SrLa3 (Pm-3m)

This crystal was built from Sr (Fm-3m) by replacing 75% of the Sr by La in an ordered pattern.

Structure relaxed by PBEsol in the program VASP. Relaxed separately: the machine-learned potential PET-OMAD-S and LDA (Quantum ESPRESSO).

Computing times, on virtual CPUs of a shared Intel Xeon server
Method | k-points | One run
PBEsol (VASP) | 7×7×7 | not given
LDA (Quantum ESPRESSO) | 7×7×7 | 3.3 min on 1 CPU
r2SCAN (VASP) | 7×7×7 | not given
PET-OMAD-S | n/a | under 1 s on 1 CPU
One run is the wall time to compute the 4-atom cell from scratch, at fixed geometry with those k-points, plus any analysis of its bands, orbitals and charges, which differs between methods.

The density of states is a broadened average over interpolated bands, and can be 20% or more from the value at the Fermi level itself.

The crystal is cubic (Pm-3m). Its primitive cell in fractional coordinates:
a, b, c = 5.297, 5.297, 5.297 Å; α, β, γ = 90°, 90°, 90°
La 0 0 0
La 0 0.5 0.5
La 0.5 0 0.5
Sr 0.5 0.5 0

At 0 K, PBEsol finds no imaginary vibration at the zone centre, though PET-OMAD-S finds a vibration that is very soft or unstable. In PBEsol it is unstable against its elements.

Formation energy (eV/atom): PBEsol gives 0.138, PET-OMAD-S gives 0.149, LDA gives 0.125
Volume per atom (Å³): PBEsol gives 37.17, PET-OMAD-S gives 37.39, LDA gives 35.32
Bulk modulus (GPa): PBEsol gives 23, PET-OMAD-S gives 21, LDA gives 26
Density of states within 0.4 eV of E_F (states/eV per atom): PBEsol gives 1.60, LDA gives 1.52
Shear modulus (GPa): PBEsol gives 14, PET-OMAD-S gives 7, LDA gives 16
Debye temperature from elasticity (K): PBEsol gives 156, PET-OMAD-S gives 115, LDA gives 163

It has no band gap in PBEsol, and the states at the Fermi level are mainly La d.